Relaxed structures: InGaP2

In InGaP2, one In atom in 8 was replaced by Si, Sn or Pb. All runs used one cell of 32 atoms, in which the atoms and the lattice relaxed.

Si substituting for In in InGaP2 (P-4m2), 1 in 8, relaxed in PBEsol:
{"group": "I-42m", "cell": {"a": 11.236, "c": 11.314}, "sites": [["Ga", "16j", 0.0032, 0.2477, 0.7537], ["In", "2b", 0, 0, 0.5], ["In", "4c", 0, 0.5, 0], ["In", "8i", 0.2476, 0.2476, 0.9982], ["P", "8i", 0.1143, 0.1143, 0.1238], ["P", "8i", 0.1269, 0.1269, 0.6349], ["P", "16j", 0.123, 0.3721, 0.3624], ["Si", "2a", 0, 0, 0]]}

Sn substituting for In in InGaP2 (P-4m2), 1 in 8, relaxed in PBEsol:
{"group": "I-42m", "cell": {"a": 11.302, "c": 11.424}, "sites": [["Ga", "16j", 0.002, 0.2508, 0.7495], ["In", "2b", 0, 0, 0.5], ["In", "4c", 0, 0.5, 0], ["In", "8i", 0.2495, 0.2495, 0.4985], ["P", "8i", 0.1253, 0.1253, 0.6353], ["P", "8i", 0.1256, 0.1256, 0.1363], ["P", "16j", 0.1243, 0.3745, 0.3642], ["Sn", "2a", 0, 0, 0]]}

Pb substituting for In in InGaP2 (P-4m2), 1 in 8, relaxed in PBEsol:
{"group": "I-42m", "cell": {"a": 11.323, "c": 11.471}, "sites": [["Ga", "16j", 0.0003, 0.2518, 0.7476], ["In", "2b", 0, 0, 0.5], ["In", "4c", 0, 0.5, 0], ["In", "8i", 0.2491, 0.2491, 0.4995], ["P", "8i", 0.1246, 0.1246, 0.6352], ["P", "8i", 0.1309, 0.1309, 0.143], ["P", "16j", 0.1238, 0.3746, 0.8653], ["Pb", "2a", 0, 0, 0]]}
